Computed properties of AgCu3Ni2Sn2 (R-3m)

The starting structure is that of Cu3Sn (Fm-3m), with 1/6 of the Cu replaced by Ag and 1/3 of the Cu replaced by Ni in one ordered arrangement.

Method
We optimised the atoms and lattice with plane-wave r2SCAN in our DFT code, keeping the symmetry. We then ran the hybrid HSE06 (our DFT code) on the result. For comparison we relaxed it with PBEsol (our DFT code) and the machine-learned potential MACE-MPA-0.

Computing times, on virtual CPUs of a shared AMD EPYC server
Method | k-points | One run
r2SCAN (our DFT code) | 10×10×10 | 90 s on 2 CPUs
r2SCAN (VASP) | 10×10×10 | not given
PBEsol (our DFT code) | 10×10×10 | 79 s on 1 CPU
r2SCAN (our DFT code, second run) | 10×10×10 | 84 s on 1 CPU
HSE06 (our DFT code) | 10×10×10 | 58 s on 16 CPUs
MACE-MPA-0 | n/a | under 1 s on 1 CPU
PBEsol+DMFT (w2dynamics) | 10×10×10 | not given
One run is the wall time to compute the 8-atom cell from scratch, at fixed geometry with those k-points, plus any analysis of its bands, orbitals and charges, which differs between methods. DMFT's k-points and times are for primitive cells, which can have fewer atoms, and one run covers its bands and all the iterations of its loop.

The properties listed below are for a state with no moment on Ni. HSE06 tends to make a metal's bands too wide and its moments too large, so a GGA is often nearer to measurement. The density of states is a broadened average over interpolated bands, and can be 20% or more from the value at the Fermi level itself.

Properties
Formation energy (eV/atom): r2SCAN gives 0.022, PBEsol gives −0.046, MACE-MPA-0 gives −0.022
Volume per atom (Å³): r2SCAN gives 14.22, PBEsol gives 14.00, MACE-MPA-0 gives 14.64
Bulk modulus (GPa): PBEsol gives 144
Density of states at E_F (states/eV per atom): r2SCAN gives 0.35, HSE06 gives 0.26, PBEsol gives 0.36
Highest phonon at Γ (cm⁻¹): PBEsol gives 217, MACE-MPA-0 gives 186

It has no band gap in r2SCAN. It has none in HSE06 either. Dynamical mean-field theory (PBEsol+DMFT in w2dynamics; U = 8.5 eV and J = 0.93 eV on Ni d) describes the paramagnet at 600 K. Such results depend on U and J. The paramagnet is a Fermi liquid. It has a mass enhancement of 1.2 and no large unscreened d moment.

Stability
At 0 K, PBEsol finds no imaginary vibration at the zone centre, though MACE-MPA-0 finds almost no stiffness against one strain. In r2SCAN it is unstable against its elements.

Structure
The crystal is trigonal, R-3m (No. 166, hexagonal axes), with a = 4.315 Å, c = 21.174 Å. Its sites are Ni 6c (0, 0, 0.1177); Cu 3a (0, 0, 0), 6c (0, 0, 0.3701); Ag 3b (0, 0, 1/2); Sn 6c (0, 0, 0.2453).